Relaxed structures: Cs4Au2AsBi

In Cs4Au2AsBi, one Bi atom in 4 was replaced by Ge, Sn or Sb. All runs used one cell of 32 atoms, in which the atoms and the lattice relaxed.

Cs4Au2AsBi (Amm2), relaxed in HSE06:
{"group": "Amm2", "cell": {"a": 7.201, "b": 11.559, "c": 7.982}, "sites": [["As", "2b", 0.5, 0, 0.9267], ["Au", "4c", 0.2731, 0, 0.692], ["Bi", "2a", 0, 0, 0.4494], ["Cs", "4d", 0, 0.1632, 0.0004], ["Cs", "4e", 0.5, 0.1714, 0.3373]]}

Ge substituting for Bi in Cs4Au2AsBi (Amm2), 1 in 4, spin-polarized, relaxed in HSE06:
{"group": "Amm2", "cell": {"a": 11.463, "b": 14.399, "c": 15.87}, "sites": [["As", "4d", 0, 0.2337, 0.0421], ["As", "4e", 0.5, 0.2485, 0.7854], ["Au", "4d", 0, 0.1216, 0.1653], ["Au", "4d", 0, 0.1425, 0.65], ["Au", "4e", 0.5, 0.136, 0.9042], ["Au", "4e", 0.5, 0.1363, 0.4015], ["Bi", "2a", 0, 0, 0.767], ["Bi", "2b", 0.5, 0, 0.0268], ["Bi", "2b", 0.5, 0, 0.5232], ["Cs", "4c", 0.1617, 0, 0.4994], ["Cs", "4c", 0.1627, 0, 0.996], ["Cs", "4c", 0.328, 0, 0.2485], ["Cs", "4c", 0.3371, 0, 0.7482], ["Cs", "8f", 0.1698, 0.2493, 0.832], ["Cs", "8f", 0.3281, 0.2496, 0.0812], ["Ge", "2a", 0, 0, 0.2781]]}

Ge substituting for Bi in Cs4Au2AsBi (Amm2), 1 in 4, spin-polarized, relaxed in PBEsol:
{"group": "Amm2", "cell": {"a": 11.25, "b": 13.947, "c": 15.563}, "sites": [["As", "4d", 0, 0.232, 0.0368], ["As", "4e", 0.5, 0.2488, 0.7802], ["Au", "4d", 0, 0.1218, 0.1657], ["Au", "4d", 0, 0.1453, 0.6502], ["Au", "4e", 0.5, 0.1384, 0.4026], ["Au", "4e", 0.5, 0.1385, 0.905], ["Bi", "2a", 0, 0, 0.7694], ["Bi", "2b", 0.5, 0, 0.03], ["Bi", "2b", 0.5, 0, 0.5271], ["Cs", "4c", 0.1612, 0, 0.5015], ["Cs", "4c", 0.163, 0, 0.9965], ["Cs", "4c", 0.3282, 0, 0.2504], ["Cs", "4c", 0.3375, 0, 0.7504], ["Cs", "8f", 0.1701, 0.25, 0.3306], ["Cs", "8f", 0.3271, 0.2495, 0.08], ["Ge", "2a", 0, 0, 0.2817]]}

Ge substituting for Bi in Cs4Au2AsBi (Amm2), 1 in 4, spin-polarized, relaxed in r2SCAN:
{"group": "Amm2", "cell": {"a": 11.428, "b": 14.274, "c": 15.75}, "sites": [["As", "4d", 0, 0.2343, 0.0398], ["As", "4e", 0.5, 0.2486, 0.7833], ["Au", "4d", 0, 0.1222, 0.1652], ["Au", "4d", 0, 0.1428, 0.6504], ["Au", "4e", 0.5, 0.1369, 0.9045], ["Au", "4e", 0.5, 0.1369, 0.4018], ["Bi", "2a", 0, 0, 0.7691], ["Bi", "2b", 0.5, 0, 0.0284], ["Bi", "2b", 0.5, 0, 0.5251], ["Cs", "4c", 0.1611, 0, 0.5009], ["Cs", "4c", 0.1626, 0, 0.9976], ["Cs", "4c", 0.3282, 0, 0.2506], ["Cs", "4c", 0.3374, 0, 0.7504], ["Cs", "8f", 0.1699, 0.2499, 0.3304], ["Cs", "8f", 0.3278, 0.2499, 0.0795], ["Ge", "2a", 0, 0, 0.2783]]}

Sn substituting for Bi in Cs4Au2AsBi (Amm2), 1 in 4, spin-polarized, relaxed in HSE06:
{"group": "Amm2", "cell": {"a": 11.525, "b": 14.43, "c": 15.967}, "sites": [["As", "4d", 0, 0.2491, 0.5368], ["As", "4e", 0.5, 0.2496, 0.7869], ["Au", "4d", 0, 0.1363, 0.1548], ["Au", "4d", 0, 0.1368, 0.6547], ["Au", "4e", 0.5, 0.1362, 0.4032], ["Au", "4e", 0.5, 0.1366, 0.9045], ["Bi", "2a", 0, 0, 0.7756], ["Bi", "2b", 0.5, 0, 0.0258], ["Bi", "2b", 0.5, 0, 0.5245], ["Cs", "4c", 0.1619, 0, 0.5001], ["Cs", "4c", 0.1628, 0, 0], ["Cs", "4c", 0.3344, 0, 0.2498], ["Cs", "4c", 0.3366, 0, 0.7499], ["Cs", "8f", 0.1702, 0.2494, 0.8318], ["Cs", "8f", 0.3282, 0.2491, 0.5813], ["Sn", "2a", 0, 0, 0.2692]]}

Sn substituting for Bi in Cs4Au2AsBi (Amm2), 1 in 4, spin-polarized, relaxed in PBEsol:
{"group": "Amm2", "cell": {"a": 11.306, "b": 13.964, "c": 15.662}, "sites": [["As", "4d", 0, 0.2493, 0.5312], ["As", "4e", 0.5, 0.2498, 0.7815], ["Au", "4d", 0, 0.1383, 0.1556], ["Au", "4d", 0, 0.1394, 0.6552], ["Au", "4e", 0.5, 0.1384, 0.404], ["Au", "4e", 0.5, 0.139, 0.9051], ["Bi", "2a", 0, 0, 0.7784], ["Bi", "2b", 0.5, 0, 0.0289], ["Bi", "2b", 0.5, 0, 0.528], ["Cs", "4c", 0.1615, 0, 0.5015], ["Cs", "4c", 0.1624, 0, 0.0018], ["Cs", "4c", 0.3347, 0, 0.2516], ["Cs", "4c", 0.337, 0, 0.7519], ["Cs", "8f", 0.1707, 0.2499, 0.3304], ["Cs", "8f", 0.3273, 0.2493, 0.5802], ["Sn", "2a", 0, 0, 0.2721]]}

Sn substituting for Bi in Cs4Au2AsBi (Amm2), 1 in 4, spin-polarized, relaxed in r2SCAN:
{"group": "Amm2", "cell": {"a": 11.49, "b": 14.308, "c": 15.844}, "sites": [["As", "4d", 0, 0.2499, 0.5345], ["As", "4e", 0.5, 0.2496, 0.7846], ["Au", "4d", 0, 0.1365, 0.1554], ["Au", "4d", 0, 0.1381, 0.6545], ["Au", "4e", 0.5, 0.137, 0.4034], ["Au", "4e", 0.5, 0.1373, 0.9046], ["Bi", "2a", 0, 0, 0.7763], ["Bi", "2b", 0.5, 0, 0.0273], ["Bi", "2b", 0.5, 0, 0.5259], ["Cs", "4c", 0.1614, 0, 0.5021], ["Cs", "4c", 0.1623, 0, 0.0018], ["Cs", "4c", 0.3347, 0, 0.2521], ["Cs", "4c", 0.3372, 0, 0.7519], ["Cs", "8f", 0.1704, 0.2497, 0.83], ["Cs", "8f", 0.3279, 0.2493, 0.5796], ["Sn", "2a", 0, 0, 0.2709]]}

Sb substituting for Bi in Cs4Au2AsBi (Amm2), 1 in 4, relaxed in HSE06:
{"group": "Amm2", "cell": {"a": 11.533, "b": 14.361, "c": 15.945}, "sites": [["As", "4d", 0, 0.2438, 0.0383], ["As", "4e", 0.5, 0.2496, 0.7861], ["Au", "4d", 0, 0.1318, 0.1579], ["Au", "4d", 0, 0.1389, 0.6526], ["Au", "4e", 0.5, 0.1364, 0.9041], ["Au", "4e", 0.5, 0.1367, 0.4035], ["Bi", "2a", 0, 0, 0.7723], ["Bi", "2b", 0.5, 0, 0.0259], ["Bi", "2b", 0.5, 0, 0.525], ["Cs", "4c", 0.1628, 0, 0.4991], ["Cs", "4c", 0.1633, 0, 0.998], ["Cs", "4c", 0.3348, 0, 0.2495], ["Cs", "4c", 0.3369, 0, 0.7491], ["Cs", "8f", 0.1712, 0.2492, 0.3318], ["Cs", "8f", 0.3284, 0.2497, 0.0816], ["Sb", "2a", 0, 0, 0.2761]]}

Sb substituting for Bi in Cs4Au2AsBi (Amm2), 1 in 4, relaxed in PBEsol:
{"group": "Amm2", "cell": {"a": 11.322, "b": 13.898, "c": 15.651}, "sites": [["As", "4d", 0, 0.2441, 0.0328], ["As", "4e", 0.5, 0.2497, 0.7809], ["Au", "4d", 0, 0.1341, 0.158], ["Au", "4d", 0, 0.1411, 0.6534], ["Au", "4e", 0.5, 0.1387, 0.9047], ["Au", "4e", 0.5, 0.1388, 0.4043], ["Bi", "2a", 0, 0, 0.7758], ["Bi", "2b", 0.5, 0, 0.029], ["Bi", "2b", 0.5, 0, 0.5283], ["Cs", "4c", 0.1622, 0, 0.5009], ["Cs", "4c", 0.1631, 0, 0.9995], ["Cs", "4c", 0.3353, 0, 0.2513], ["Cs", "4c", 0.3373, 0, 0.751], ["Cs", "8f", 0.1718, 0.249, 0.3305], ["Cs", "8f", 0.3277, 0.2498, 0.0804], ["Sb", "2a", 0, 0, 0.2786]]}

Sb substituting for Bi in Cs4Au2AsBi (Amm2), 1 in 4, relaxed in r2SCAN:
{"group": "Amm2", "cell": {"a": 11.509, "b": 14.247, "c": 15.82}, "sites": [["As", "4d", 0, 0.2445, 0.0359], ["As", "4e", 0.5, 0.2496, 0.784], ["Au", "4d", 0, 0.1329, 0.1575], ["Au", "4d", 0, 0.1393, 0.653], ["Au", "4e", 0.5, 0.1372, 0.9042], ["Au", "4e", 0.5, 0.1374, 0.4037], ["Bi", "2a", 0, 0, 0.7743], ["Bi", "2b", 0.5, 0, 0.0273], ["Bi", "2b", 0.5, 0, 0.5265], ["Cs", "4c", 0.1622, 0, 0.5011], ["Cs", "4c", 0.1629, 0, 0.0002], ["Cs", "4c", 0.3355, 0, 0.2516], ["Cs", "4c", 0.3374, 0, 0.7515], ["Cs", "8f", 0.1713, 0.2491, 0.3299], ["Cs", "8f", 0.3283, 0.2499, 0.0798], ["Sb", "2a", 0, 0, 0.2766]]}
